Relaxed structures: ZrNbO4

In ZrNbO4, one Zr atom in 4 was replaced by Y or Hf. All runs used one cell of 24 atoms, in which the atoms and the lattice relaxed.

Y substituting for Zr in ZrNbO4 (P-4m2), 1 in 4, relaxed in r2SCAN (VASP):
{"group": "I-4m2", "cell": {"a": 7.162, "c": 10.392}, "sites": [["Nb", "8h", 0.2461, 0.2539, 0.75], ["O", "8i", 0, 0.2242, 0.6549], ["O", "8i", 0, 0.2476, 0.1611], ["O", "8i", 0, 0.2564, 0.4015], ["O", "8i", 0, 0.2693, 0.8898], ["Y", "2a", 0, 0, 0], ["Zr", "2b", 0, 0, 0.5], ["Zr", "4f", 0, 0.5, 0.0032]]}

Y substituting for Zr in ZrNbO4 (P-4m2), 1 in 4, relaxed in PBEsol (VASP):
{"group": "I-4m2", "cell": {"a": 7.129, "c": 10.27}, "sites": [["Nb", "8h", 0.2464, 0.2536, 0.75], ["O", "8i", 0, 0.2274, 0.6526], ["O", "8i", 0, 0.2493, 0.1586], ["O", "8i", 0, 0.2557, 0.3986], ["O", "8i", 0, 0.2678, 0.8879], ["Y", "2a", 0, 0, 0], ["Zr", "2b", 0, 0, 0.5], ["Zr", "4f", 0, 0.5, 0.0031]]}

Hf substituting for Zr in ZrNbO4 (P-4m2), 1 in 4, relaxed in r2SCAN (VASP):
{"group": "I-4m2", "cell": {"a": 7.141, "c": 10.243}, "sites": [["Hf", "2a", 0, 0, 0], ["Nb", "8h", 0.2497, 0.2503, 0.25], ["O", "8i", 0, 0.2461, 0.8993], ["O", "8i", 0, 0.2479, 0.3978], ["O", "8i", 0, 0.2524, 0.1535], ["O", "8i", 0, 0.2555, 0.654], ["Zr", "2b", 0, 0, 0.5], ["Zr", "4f", 0, 0.5, 0.5006]]}

Hf substituting for Zr in ZrNbO4 (P-4m2), 1 in 4, relaxed in PBEsol (VASP):
{"group": "I-4m2", "cell": {"a": 7.109, "c": 10.107}, "sites": [["Hf", "2a", 0, 0, 0], ["Nb", "8h", 0.2497, 0.2503, 0.25], ["O", "8i", 0, 0.2477, 0.8955], ["O", "8i", 0, 0.2492, 0.3942], ["O", "8i", 0, 0.2495, 0.1503], ["O", "8i", 0, 0.2527, 0.651], ["Zr", "2b", 0, 0, 0.5], ["Zr", "4f", 0, 0.5, 0.5006]]}
